Computed properties of Ba3Ca3SeS5 (Cm)

This crystal was derived from BaCaS2 (R-3m) by replacing 16.7% of the S by Se in an ordered pattern.

How was it computed?
Our DFT code relaxed the cell in r2SCAN, with our DFT code's soft PAW datasets, plane waves to 500 eV, Gaussian smearing of 0.02 eV. A copy was also relaxed with the hybrid HSE06 (VASP) and PBEsol (our DFT code).

Computing times, on virtual CPUs of a shared AMD EPYC server
Method | k-points | One run
r2SCAN (our DFT code) | 4×4×4 | 1.9 min on 1 CPU
PBEsol (our DFT code) | 4×4×4 | 60 s on 1 CPU
r2SCAN-L (VASP) | 4×4×4 | not given
r2SCAN+D4 (our DFT code) | 4×4×4 | 49 s on 1 CPU
HSE06 (VASP) | 2×2×2 | not given
One run is the wall time to compute the 12-atom cell from scratch, at fixed geometry with those k-points, plus any analysis of its bands, orbitals and charges, which differs between methods. Semilocal runs correct the energies, forces and stresses of HSE06 (VASP) for a coarse k-mesh, and a single run's time leaves them out.

The formation energy's elemental references include the S8 molecule. The HSE06 k-mesh is coarse, which can put its gap about 0.05 eV off.

What does the calculation predict?
Property | Method and value
Band gap (eV) | r2SCAN gives 2.43, HSE06 gives 3.01, PBEsol gives 1.86
Formation energy (eV/atom) | r2SCAN gives −2.393, HSE06 gives −2.243, PBEsol gives −2.125
Volume per atom (Å³) | r2SCAN gives 28.40, HSE06 gives 28.32, PBEsol gives 27.32
Mean static permittivity | r2SCAN gives 12.4, PBEsol gives 13.5
Bulk modulus (GPa) | PBEsol gives 51
Harmonic-mean hole mass (m_e) | r2SCAN gives 0.59, HSE06 gives 0.57, PBEsol gives 0.52

In r2SCAN the gap is indirect; the valence edge is mainly S p and Se p; the conduction edge is mainly Ba d and Ca d.

What is known of its stability?
At 0 K, r2SCAN finds no imaginary vibration at the zone centre. Its r2SCAN energy of mixing from BaCaS2 and BaCaSe2 in the R-3m structure is +4 meV/atom.

Where are the atoms?
Monoclinic, Cm (No. 8), with a = 7.454 Å, b = 12.909 Å, c = 7.507 Å, β = 109.3°
Se 2a (0.426, 0, 0.278)
S 4b (0.426, 0.3334, 0.277), 2a (0.909, 0, 0.723), 4b (0.407, 0.1661, 0.723)
Ca 4b (0.171, 0.3296, 0.502), 2a (0.160, 0, 0.503)
Ba 4b (0.163, 0.1691, 0.998), 2a (0.670, 0, 0.996)